Tetragonal Ni2AuCuIn8 from first principles

Ni2AuCuIn8 was modelled from Ni2AgCuIn8 (P422; itself made from AgIn2 by substitution) by replacing Ag by Au.

Our DFT code relaxed the cell in r2SCAN, with our DFT code's soft PAW datasets, plane waves to 500 eV, Gaussian smearing of 0.1 eV. A copy was also relaxed with PBEsol (our DFT code) and the hybrid HSE12+SOC (our DFT code).

Computing times, on virtual CPUs of a shared AMD EPYC server
Method | k-points | One run
r2SCAN (our DFT code) | 5×5×6 | 1.7 min on 1 CPU
PBEsol (our DFT code) | 5×5×6 | 79 s on 1 CPU
r2SCAN+rVV10 (our DFT code) | 5×5×6 | 59 s on 1 CPU
HSE06 (our DFT code) | 5×5×6 | 93 s on 8 CPUs
HSE12+SOC (our DFT code) | 5×5×6 | 8.4 min on 16 CPUs
One run is the wall time to compute the 12-atom cell from scratch, at fixed geometry with those k-points, plus any analysis of its bands, orbitals and charges, which differs between methods.

The properties listed below are for a state with no moment on Ni. HSE12+SOC tends to make a metal's bands too wide and its moments too large, so a GGA is often nearer to measurement. HSE12 is a refit of the screened hybrid HSE06, with more exact exchange. The density of states is a broadened average over interpolated bands, and can be 20% or more from the value at the Fermi level itself.

The crystal is tetragonal (P422). Its primitive cell in extended XYZ format, in Å:
12
Lattice="6.6769 0 0 0 6.6769 0 0 0 5.2579" pbc="T T T"
Ni 3.338 3.338 2.629
Ni 3.338 3.338 0
Cu 0 0 2.629
Au 0 0 0
In 1.163 2.351 1.327
In 1.163 4.326 3.931
In 2.351 5.513 1.327
In 2.351 1.163 3.931
In 4.326 5.513 3.931
In 4.326 1.163 1.327
In 5.513 2.351 3.931
In 5.513 4.326 1.327

Formation energy (eV/atom): r2SCAN gives −0.127, PBEsol gives −0.130
Volume per atom (Å³): r2SCAN gives 19.53, PBEsol gives 19.15, HSE12+SOC gives 19.65
Bulk modulus (GPa): r2SCAN gives 84, PBEsol gives 87
Density of states within 0.4 eV of E_F (states/eV per atom): r2SCAN gives 0.41, PBEsol gives 0.43, HSE12+SOC gives 0.35

It has no band gap in r2SCAN, and the states at the Fermi level are mainly In p and Ni d. It has none in HSE06 or HSE12+SOC either. Local-orbital vdW-DF2 in the program SIESTA disagrees on the volume per atom, giving 23.67 Å³.

At 0 K, PBEsol finds no imaginary vibration at the zone centre.